Relaxed structures: IrAl3

The amount of Ga in IrAl3 was varied, by putting it in place of one Al atom (11-fold site) in cells of 72, 32 and 8 atoms. In each cell the atoms and the lattice relaxed.

IrAl3 (P63/mmc), relaxed in MS2 (VASP):
{"group": "P6_3/mmc", "cell": {"a": 4.269, "c": 7.734}, "sites": [["Al", "2b", 0, 0, 0.25], ["Al", "4f", "1/3", "2/3", 0.5791], ["Ir", "2c", "1/3", "2/3", 0.25]]}

IrAl3 (P63/mmc), relaxed in MS-B86bl (VASP):
{"group": "P6_3/mmc", "cell": {"a": 4.288, "c": 7.765}, "sites": [["Al", "2b", 0, 0, 0.25], ["Al", "4f", "1/3", "2/3", 0.579], ["Ir", "2c", "1/3", "2/3", 0.25]]}

IrAl3 (P63/mmc), relaxed in vdW-DF-cx (SIESTA):
{"group": "P6_3/mmc", "cell": {"a": 4.295, "c": 7.78}, "sites": [["Al", "2b", 0, 0, 0.25], ["Al", "4f", "1/3", "2/3", 0.5791], ["Ir", "2c", "1/3", "2/3", 0.25]]}

Ga substituting for Al (11-fold site) in IrAl3 (P63/mmc), 1.85% Ga, relaxed in r2SCAN (our DFT code):
{"group": "R3m", "cell": {"a": 12.814, "c": 23.236}, "sites": [["Al", "3a", 0, 0, 0.1947], ["Al", "3a", 0, 0, 0.4154], ["Al", "3a", 0, 0, 0.5289], ["Al", "3a", 0, 0, 0.7486], ["Al", "3a", 0, 0, 0.8618], ["Al", "9b", 0.1109, 0.5554, 0.6382], ["Al", "9b", 0.1109, 0.2219, 0.8055], ["Al", "9b", 0.111, 0.5555, 0.3056], ["Al", "9b", 0.1111, 0.2221, 0.1387], ["Al", "9b", 0.1111, 0.2222, 0.4725], ["Al", "9b", 0.1111, 0.2222, 0.3058], ["Al", "9b", 0.2212, 0.1106, 0.249], ["Al", "9b", 0.222, 0.444, 0.029], ["Al", "9b", 0.222, 0.111, 0.5822], ["Al", "9b", 0.222, 0.111, 0.9155], ["Al", "9b", 0.2221, 0.111, 0.029], ["Al", "9b", 0.2222, 0.1111, 0.6956], ["Al", "18c", 0.0001, 0.3333, 0.749], ["Al", "18c", 0.0002, 0.3334, 0.8624], ["Ga", "3a", 0, 0, 0.0814], ["Ir", "3a", 0, 0, 0.3054], ["Ir", "3a", 0, 0, 0.6388], ["Ir", "3a", 0, 0, 0.9706], ["Ir", "9b", 0.2216, 0.4433, 0.8061], ["Ir", "9b", 0.2221, 0.4443, 0.4722], ["Ir", "9b", 0.2222, 0.1111, 0.4723], ["Ir", "18c", 0.0002, 0.3335, 0.9724]]}

Ga substituting for Al (11-fold site) in IrAl3 (P63/mmc), 1.85% Ga, relaxed in PBEsol (our DFT code):
{"group": "R3m", "cell": {"a": 12.804, "c": 23.215}, "sites": [["Al", "3a", 0, 0, 0.1949], ["Al", "3a", 0, 0, 0.4152], ["Al", "3a", 0, 0, 0.5291], ["Al", "3a", 0, 0, 0.7484], ["Al", "3a", 0, 0, 0.8621], ["Al", "9b", 0.1109, 0.2218, 0.8056], ["Al", "9b", 0.1109, 0.5554, 0.6382], ["Al", "9b", 0.1109, 0.5555, 0.3056], ["Al", "9b", 0.111, 0.222, 0.1386], ["Al", "9b", 0.1111, 0.2222, 0.3057], ["Al", "9b", 0.1111, 0.2222, 0.4726], ["Al", "9b", 0.2212, 0.1106, 0.2488], ["Al", "9b", 0.2218, 0.1109, 0.0293], ["Al", "9b", 0.222, 0.111, 0.582], ["Al", "9b", 0.222, 0.444, 0.0293], ["Al", "9b", 0.2221, 0.1111, 0.9152], ["Al", "9b", 0.2222, 0.4444, 0.3625], ["Al", "18c", 0.0001, 0.3336, 0.4154], ["Al", "18c", 0.0004, 0.3336, 0.8627], ["Ga", "3a", 0, 0, 0.0811], ["Ir", "3a", 0, 0, 0.3054], ["Ir", "3a", 0, 0, 0.6388], ["Ir", "3a", 0, 0, 0.9706], ["Ir", "9b", 0.2215, 0.443, 0.8061], ["Ir", "9b", 0.2222, 0.4443, 0.4722], ["Ir", "9b", 0.2222, 0.1111, 0.4723], ["Ir", "18c", 0, 0.3331, 0.3057]]}

Ga substituting for Al (11-fold site) in IrAl3 (P63/mmc), 1.85% Ga, relaxed in HSE06 (our DFT code):
{"group": "R3m", "cell": {"a": 12.792, "c": 23.181}, "sites": [["Al", "3a", 0, 0, 0.1951], ["Al", "3a", 0, 0, 0.4153], ["Al", "3a", 0, 0, 0.529], ["Al", "3a", 0, 0, 0.7485], ["Al", "3a", 0, 0, 0.8618], ["Al", "9b", 0.1109, 0.5555, 0.6382], ["Al", "9b", 0.111, 0.222, 0.8054], ["Al", "9b", 0.111, 0.5555, 0.3056], ["Al", "9b", 0.1111, 0.2221, 0.4725], ["Al", "9b", 0.1111, 0.5555, 0.8055], ["Al", "9b", 0.1111, 0.2222, 0.3059], ["Al", "9b", 0.2212, 0.1106, 0.2489], ["Al", "9b", 0.2219, 0.1109, 0.9153], ["Al", "9b", 0.222, 0.4439, 0.0291], ["Al", "9b", 0.2221, 0.111, 0.5821], ["Al", "9b", 0.2221, 0.4442, 0.6958], ["Al", "9b", 0.2221, 0.1111, 0.6957], ["Al", "18c", 0, 0.3335, 0.5292], ["Al", "18c", 0.0002, 0.3335, 0.4156], ["Ga", "3a", 0, 0, 0.0813], ["Ir", "3a", 0, 0, 0.3054], ["Ir", "3a", 0, 0, 0.6387], ["Ir", "3a", 0, 0, 0.9705], ["Ir", "9b", 0.2217, 0.4435, 0.8061], ["Ir", "9b", 0.2221, 0.4442, 0.4722], ["Ir", "9b", 0.2222, 0.1111, 0.4723], ["Ir", "18c", 0.0002, 0.3335, 0.9724]]}

Ga substituting for Al (11-fold site) in IrAl3 (P63/mmc), 4.17% Ga, relaxed in r2SCAN (our DFT code):
{"group": "P3m1", "cell": {"a": 8.541, "c": 7.752}, "sites": [["Al", "1a", 0, 0, 0.5799], ["Al", "1a", 0, 0, 0.9204], ["Al", "1b", "1/3", "2/3", 0.0832], ["Al", "1c", "2/3", "1/3", 0.2507], ["Al", "1c", "2/3", "1/3", 0.751], ["Al", "3d", 0.0012, 0.5006, 0.9197], ["Al", "3d", 0.1666, 0.3332, 0.7505], ["Al", "3d", 0.1667, 0.3334, 0.25], ["Al", "3d", 0.3331, 0.1665, 0.4198], ["Al", "3d", 0.3342, 0.1671, 0.0791], ["Al", "3d", 0.5005, 0.0011, 0.5788], ["Ga", "1b", "1/3", "2/3", 0.4231], ["Ir", "1a", 0, 0, 0.2504], ["Ir", "1b", "1/3", "2/3", 0.7547], ["Ir", "3d", 0.3327, 0.1664, 0.7496], ["Ir", "3d", 0.5007, 0.0015, 0.2481]]}

Ga substituting for Al (11-fold site) in IrAl3 (P63/mmc), 4.17% Ga, relaxed in PBEsol (our DFT code):
{"group": "P3m1", "cell": {"a": 8.536, "c": 7.74}, "sites": [["Al", "1a", 0, 0, 0.25], ["Al", "1a", 0, 0, 0.7507], ["Al", "1b", "1/3", "2/3", 0.5793], ["Al", "1b", "1/3", "2/3", 0.9208], ["Al", "1c", "2/3", "1/3", 0.0827], ["Al", "3d", 0.0002, 0.5001, 0.7504], ["Al", "3d", 0.1664, 0.3328, 0.0787], ["Al", "3d", 0.1667, 0.3334, 0.4203], ["Al", "3d", 0.3328, 0.1664, 0.5784], ["Al", "3d", 0.3345, 0.1672, 0.9201], ["Al", "3d", 0.5001, 0.0002, 0.2505], ["Ga", "1c", "2/3", "1/3", 0.4233], ["Ir", "1b", "1/3", "2/3", 0.2503], ["Ir", "1c", "2/3", "1/3", 0.7545], ["Ir", "3d", 0.1669, 0.3337, 0.7496], ["Ir", "3d", 0.3316, 0.1658, 0.2481]]}

Ga substituting for Al (11-fold site) in IrAl3 (P63/mmc), 4.17% Ga, relaxed in HSE06 (our DFT code):
{"group": "P3m1", "cell": {"a": 8.526, "c": 7.734}, "sites": [["Al", "1a", 0, 0, 0.2478], ["Al", "1a", 0, 0, 0.7489], ["Al", "1b", "1/3", "2/3", 0.079], ["Al", "1b", "1/3", "2/3", 0.4204], ["Al", "1c", "2/3", "1/3", 0.9176], ["Al", "3d", 0.0001, 0.5, 0.2497], ["Al", "3d", 0.0001, 0.5001, 0.7505], ["Al", "3d", 0.166, 0.332, 0.9214], ["Al", "3d", 0.1669, 0.3338, 0.5799], ["Al", "3d", 0.3314, 0.1657, 0.4214], ["Al", "3d", 0.3349, 0.1675, 0.0798], ["Ga", "1c", "2/3", "1/3", 0.5765], ["Ir", "1b", "1/3", "2/3", 0.7494], ["Ir", "1c", "2/3", "1/3", 0.245], ["Ir", "3d", 0.167, 0.3341, 0.2506], ["Ir", "3d", 0.3322, 0.1661, 0.7518]]}

Ga substituting for Al (11-fold site) in IrAl3 (P63/mmc), 16.7% Ga, relaxed in r2SCAN (our DFT code):
8
Lattice="4.2706 0 0 -2.1353 3.6984 0 0 0 7.7656" pbc="T T T"
Al 2.135 1.233 0.633
Al 0 0 1.914
Ir 0 2.466 1.918
Al 2.135 1.233 3.274
Ga 0 2.466 4.498
Al 0 0 5.831
Ir 2.135 1.233 5.861
Al 0 2.466 7.135

Ga substituting for Al (11-fold site) in IrAl3 (P63/mmc), 16.7% Ga, relaxed in PBEsol (our DFT code):
8
Lattice="4.2684 0 0 -2.1342 3.6966 0 0 0 7.7522" pbc="T T T"
Al 2.134 1.232 0.627
Al 0 0 1.917
Ir 0 2.464 1.915
Al 2.134 1.232 3.277
Ga 0 2.464 4.484
Al 0 0 5.811
Ir 2.134 1.232 5.85
Al 0 2.464 7.127

Ga substituting for Al (11-fold site) in IrAl3 (P63/mmc), 16.7% Ga, relaxed in LDA (VASP):
8
Lattice="4.2472 0 0 -2.1236 3.6782 0 0 0 7.7097" pbc="T T T"
Al 2.124 1.226 0.626
Al 0 0 1.906
Ir 0 2.452 1.905
Al 2.124 1.226 3.261
Ga 0 2.452 4.461
Al 0 0 5.775
Ir 2.124 1.226 5.819
Al 0 2.452 7.085

Ga substituting for Al (11-fold site) in IrAl3 (P63/mmc), 16.7% Ga, relaxed in MS2 (VASP):
8
Lattice="4.2658 0 0 -2.1329 3.6943 0 0 0 7.746" pbc="T T T"
Al 2.133 1.231 0.629
Al 0 0 1.919
Ir 0 2.463 1.916
Al 2.133 1.231 3.28
Ga 0 2.463 4.464
Al 0 0 5.81
Ir 2.133 1.231 5.847
Al 0 2.463 7.118

Ga substituting for Al (11-fold site) in IrAl3 (P63/mmc), 16.7% Ga, relaxed in MS-B86bl (VASP):
8
Lattice="4.2846 0 0 -2.1423 3.7105 0 0 0 7.778" pbc="T T T"
Al 2.142 1.237 0.632
Al 0 0 1.924
Ir 0 2.474 1.923
Al 2.142 1.237 3.296
Ga 0 2.474 4.482
Al 0 0 5.834
Ir 2.142 1.237 5.873
Al 0 2.474 7.148

Ga substituting for Al (11-fold site) in IrAl3 (P63/mmc), 16.7% Ga, relaxed in HSE06 (our DFT code):
8
Lattice="4.2634 0 0 -2.1317 3.6922 0 0 0 7.7536" pbc="T T T"
Al 2.132 1.231 0.624
Al 0 0 1.909
Ir 0 2.461 1.916
Al 2.132 1.231 3.271
Ga 0 2.461 4.487
Al 0 0 5.827
Ir 2.132 1.231 5.848
Al 0 2.461 7.133

Ga substituting for Al (11-fold site) in IrAl3 (P63/mmc), 16.7% Ga, relaxed in vdW-DF-cx (SIESTA):
8
Lattice="4.2958 0 0 -2.1479 3.7203 0 0 0 7.8079" pbc="T T T"
Al 2.148 1.24 0.631
Al 0 0 1.926
Ir 0 2.48 1.924
Al 2.148 1.24 3.302
Ga 0 2.48 4.514
Al 0 0 5.86
Ir 2.148 1.24 5.896
Al 0 2.48 7.18
